Relaxed structures: TaNbW2

In TaNbW2, one Nb atom in 8 was replaced by Ti, Zr or Pb. All runs used one cell of 32 atoms, in which the atoms and the lattice relaxed.

Ti substituting for Nb in TaNbW2 (F-43m), 1 in 8, relaxed in r2SCAN:
{"group": "F-43m", "cell": {"a": 12.879}, "sites": [["Nb", "4c", 0.25, 0.25, 0.25], ["Nb", "24f", 0, 0, 0.25], ["Ta", "16e", 0.1249, 0.1249, 0.6249], ["Ta", "16e", 0.1253, 0.1253, 0.1253], ["Ti", "4d", 0.25, 0.25, 0.75], ["W", "4a", 0, 0, 0], ["W", "4b", 0, 0, 0.5], ["W", "16e", 0.1247, 0.1247, 0.8753], ["W", "16e", 0.1251, 0.1251, 0.3749], ["W", "24g", 0.002, 0.25, 0.75]]}

Ti substituting for Nb in TaNbW2 (F-43m), 1 in 8, relaxed in PBEsol:
{"group": "F-43m", "cell": {"a": 12.805}, "sites": [["Nb", "4c", 0.25, 0.25, 0.25], ["Nb", "24f", 0, 0, 0.25], ["Ta", "16e", 0.1249, 0.1249, 0.6249], ["Ta", "16e", 0.1253, 0.1253, 0.1253], ["Ti", "4d", 0.25, 0.25, 0.75], ["W", "4a", 0, 0, 0], ["W", "4b", 0, 0, 0.5], ["W", "16e", 0.1248, 0.1248, 0.8752], ["W", "16e", 0.1251, 0.1251, 0.3749], ["W", "24g", 0.0018, 0.25, 0.75]]}

Ti substituting for Nb in TaNbW2 (F-43m), 1 in 8, relaxed in r2SCAN+SOC:
{"group": "F-43m", "cell": {"a": 12.882}, "sites": [["Nb", "4c", 0.25, 0.25, 0.25], ["Nb", "24f", 0, 0, 0.25], ["Ta", "16e", 0.1249, 0.1249, 0.6249], ["Ta", "16e", 0.1252, 0.1252, 0.1252], ["Ti", "4d", 0.25, 0.25, 0.75], ["W", "4a", 0, 0, 0], ["W", "4b", 0, 0, 0.5], ["W", "16e", 0.1247, 0.1247, 0.8753], ["W", "16e", 0.125, 0.125, 0.375], ["W", "24g", 0.002, 0.25, 0.75]]}

Ti substituting for Nb in TaNbW2 (F-43m), 1 in 8, relaxed in HISS:
{"group": "F-43m", "cell": {"a": 12.851}, "sites": [["Nb", "4c", 0.25, 0.25, 0.25], ["Nb", "24f", 0, 0, 0.2502], ["Ta", "16e", 0.1249, 0.1249, 0.6249], ["Ta", "16e", 0.1252, 0.1252, 0.1252], ["Ti", "4d", 0.25, 0.25, 0.75], ["W", "4a", 0, 0, 0], ["W", "4b", 0, 0, 0.5], ["W", "16e", 0.1246, 0.1246, 0.8754], ["W", "16e", 0.125, 0.125, 0.375], ["W", "24g", 0.0026, 0.25, 0.75]]}

Ti substituting for Nb in TaNbW2 (F-43m), 1 in 8, relaxed in HSE06:
{"group": "F-43m", "cell": {"a": 12.856}, "sites": [["Nb", "4c", 0.25, 0.25, 0.25], ["Nb", "24f", 0, 0, 0.25], ["Ta", "16e", 0.1248, 0.1248, 0.6248], ["Ta", "16e", 0.1253, 0.1253, 0.1253], ["Ti", "4d", 0.25, 0.25, 0.75], ["W", "4a", 0, 0, 0], ["W", "4b", 0, 0, 0.5], ["W", "16e", 0.1246, 0.1246, 0.8754], ["W", "16e", 0.1251, 0.1251, 0.3749], ["W", "24g", 0.0023, 0.25, 0.75]]}

Zr substituting for Nb in TaNbW2 (F-43m), 1 in 8, relaxed in r2SCAN:
{"group": "F-43m", "cell": {"a": 12.917}, "sites": [["Nb", "4c", 0.25, 0.25, 0.25], ["Nb", "24f", 0, 0, 0.2499], ["Ta", "16e", 0.1235, 0.1235, 0.6235], ["Ta", "16e", 0.1255, 0.1255, 0.1255], ["W", "4a", 0, 0, 0], ["W", "4b", 0, 0, 0.5], ["W", "16e", 0.1232, 0.1232, 0.8768], ["W", "16e", 0.1254, 0.1254, 0.3746], ["W", "24g", 0.0003, 0.25, 0.75], ["Zr", "4d", 0.25, 0.25, 0.75]]}

Zr substituting for Nb in TaNbW2 (F-43m), 1 in 8, relaxed in PBEsol:
{"group": "F-43m", "cell": {"a": 12.841}, "sites": [["Nb", "4c", 0.25, 0.25, 0.25], ["Nb", "24f", 0, 0, 0.2499], ["Ta", "16e", 0.1236, 0.1236, 0.6236], ["Ta", "16e", 0.1255, 0.1255, 0.1255], ["W", "4a", 0, 0, 0], ["W", "4b", 0, 0, 0.5], ["W", "16e", 0.1234, 0.1234, 0.8766], ["W", "16e", 0.1254, 0.1254, 0.3746], ["W", "24g", 0.0001, 0.25, 0.75], ["Zr", "4d", 0.25, 0.25, 0.75]]}

Zr substituting for Nb in TaNbW2 (F-43m), 1 in 8, relaxed in r2SCAN+SOC:
{"group": "F-43m", "cell": {"a": 12.919}, "sites": [["Nb", "4c", 0.25, 0.25, 0.25], ["Nb", "24f", 0, 0, 0.2499], ["Ta", "16e", 0.1235, 0.1235, 0.6235], ["Ta", "16e", 0.1255, 0.1255, 0.1255], ["W", "4a", 0, 0, 0], ["W", "4b", 0, 0, 0.5], ["W", "16e", 0.1232, 0.1232, 0.8768], ["W", "16e", 0.1254, 0.1254, 0.3746], ["W", "24g", 0.0002, 0.25, 0.75], ["Zr", "4d", 0.25, 0.25, 0.75]]}

Zr substituting for Nb in TaNbW2 (F-43m), 1 in 8, relaxed in HISS:
{"group": "F-43m", "cell": {"a": 12.887}, "sites": [["Nb", "4c", 0.25, 0.25, 0.25], ["Nb", "24f", 0, 0, 0.2499], ["Ta", "16e", 0.1234, 0.1234, 0.6234], ["Ta", "16e", 0.1256, 0.1256, 0.1256], ["W", "4a", 0, 0, 0], ["W", "4b", 0, 0, 0.5], ["W", "16e", 0.1229, 0.1229, 0.8771], ["W", "16e", 0.1254, 0.1254, 0.3746], ["W", "24g", 0.0007, 0.25, 0.75], ["Zr", "4d", 0.25, 0.25, 0.75]]}

Zr substituting for Nb in TaNbW2 (F-43m), 1 in 8, relaxed in HSE06:
{"group": "F-43m", "cell": {"a": 12.892}, "sites": [["Nb", "4c", 0.25, 0.25, 0.25], ["Nb", "24f", 0, 0, 0.2499], ["Ta", "16e", 0.1234, 0.1234, 0.6234], ["Ta", "16e", 0.1256, 0.1256, 0.1256], ["W", "4a", 0, 0, 0], ["W", "4b", 0, 0, 0.5], ["W", "16e", 0.1231, 0.1231, 0.8769], ["W", "16e", 0.1254, 0.1254, 0.3746], ["W", "24g", 0.0005, 0.25, 0.75], ["Zr", "4d", 0.25, 0.25, 0.75]]}

Pb substituting for Nb in TaNbW2 (F-43m), 1 in 8, relaxed in r2SCAN:
{"group": "F-43m", "cell": {"a": 12.939}, "sites": [["Nb", "4c", 0.25, 0.25, 0.25], ["Nb", "24f", 0, 0, 0.2498], ["Pb", "4d", 0.25, 0.25, 0.75], ["Ta", "16e", 0.1228, 0.1228, 0.6228], ["Ta", "16e", 0.1256, 0.1256, 0.1256], ["W", "4a", 0, 0, 0], ["W", "4b", 0, 0, 0.5], ["W", "16e", 0.1223, 0.1223, 0.8777], ["W", "16e", 0.1251, 0.1251, 0.3749], ["W", "24g", 0.0001, 0.25, 0.75]]}

Pb substituting for Nb in TaNbW2 (F-43m), 1 in 8, relaxed in PBEsol:
{"group": "F-43m", "cell": {"a": 12.859}, "sites": [["Nb", "4c", 0.25, 0.25, 0.25], ["Nb", "24f", 0, 0, 0.2498], ["Pb", "4d", 0.25, 0.25, 0.75], ["Ta", "16e", 0.1226, 0.1226, 0.6226], ["Ta", "16e", 0.1256, 0.1256, 0.1256], ["W", "4a", 0, 0, 0], ["W", "4b", 0, 0, 0.5], ["W", "16e", 0.1221, 0.1221, 0.8779], ["W", "16e", 0.1251, 0.1251, 0.3749], ["W", "24g", 0.0001, 0.25, 0.25]]}

Pb substituting for Nb in TaNbW2 (F-43m), 1 in 8, relaxed in r2SCAN+SOC:
{"group": "F-43m", "cell": {"a": 12.938}, "sites": [["Nb", "4c", 0.25, 0.25, 0.25], ["Nb", "24f", 0, 0, 0.2499], ["Pb", "4d", 0.25, 0.25, 0.75], ["Ta", "16e", 0.1229, 0.1229, 0.6229], ["Ta", "16e", 0.1255, 0.1255, 0.1255], ["W", "4a", 0, 0, 0], ["W", "4b", 0, 0, 0.5], ["W", "16e", 0.1224, 0.1224, 0.8776], ["W", "16e", 0.1251, 0.1251, 0.3749], ["W", "24g", 0.0001, 0.25, 0.75]]}

Pb substituting for Nb in TaNbW2 (F-43m), 1 in 8, relaxed in HISS:
{"group": "F-43m", "cell": {"a": 12.903}, "sites": [["Nb", "4c", 0.25, 0.25, 0.25], ["Nb", "24f", 0, 0, 0.2501], ["Pb", "4d", 0.25, 0.25, 0.75], ["Ta", "16e", 0.1234, 0.1234, 0.6234], ["Ta", "16e", 0.1255, 0.1255, 0.1255], ["W", "4a", 0, 0, 0], ["W", "4b", 0, 0, 0.5], ["W", "16e", 0.1228, 0.1228, 0.8772], ["W", "16e", 0.1251, 0.1251, 0.3749], ["W", "24g", 0.0008, 0.25, 0.75]]}

Pb substituting for Nb in TaNbW2 (F-43m), 1 in 8, relaxed in HSE06:
{"group": "F-43m", "cell": {"a": 12.918}, "sites": [["Nb", "4c", 0.25, 0.25, 0.25], ["Nb", "24f", 0, 0, 0.2499], ["Pb", "4d", 0.25, 0.25, 0.75], ["Ta", "16e", 0.123, 0.123, 0.623], ["Ta", "16e", 0.1256, 0.1256, 0.1256], ["W", "4a", 0, 0, 0], ["W", "4b", 0, 0, 0.5], ["W", "16e", 0.1225, 0.1225, 0.8775], ["W", "16e", 0.1251, 0.1251, 0.3749], ["W", "24g", 0.0004, 0.25, 0.75]]}
